Relaxed structures: Mo3SSe4Te

Sheets with different numbers of layers were taken from layered Mo3SSe4Te, stacked as in the bulk. Each sheet stands free in vacuum, and its atoms and in-plane lattice relaxed.

A sheet of Mo3SSe4Te (Cm), 1 layer, relaxed in PBE+D3(BJ) (GPAW):
9
Lattice="8.6955 -0.0008 0 -0.6236 3.2345 0 0 0 16.5792" pbc="T T F"
Te 0.612 1.795 6.484
Se 3.765 0.726 6.689
Se 6.176 2.868 6.731
Mo 1.913 0.369 8.374
Mo 7.422 1.431 8.395
Mo 4.325 2.511 8.4
S 3.73 0.719 9.903
Se 0.64 1.801 10.023
Se 6.186 2.87 10.08

A sheet of Mo3SSe4Te (Cm), 2 layers, relaxed in PBE+D3(BJ) (GPAW):
18
Lattice="8.6979 -0.0004 0 -0.6236 3.2346 0 0 0 22.993" pbc="T T F"
Te 0.607 1.794 6.472
Se 3.769 0.727 6.671
Se 6.18 2.869 6.73
Mo 1.921 0.37 8.353
Mo 7.425 1.432 8.395
Mo 4.32 2.51 8.387
S 3.728 0.719 9.895
Se 0.659 1.804 9.998
Se 6.172 2.867 10.07
Te 0.025 0.005 12.932
Se 2.551 2.169 13.102
Se 5.589 1.078 13.153
Mo 3.736 0.72 14.816
Mo 0.707 1.814 14.805
Mo 6.206 2.874 14.823
S 2.525 2.164 16.324
Se 0.049 0.01 16.451
Se 5.593 1.078 16.503
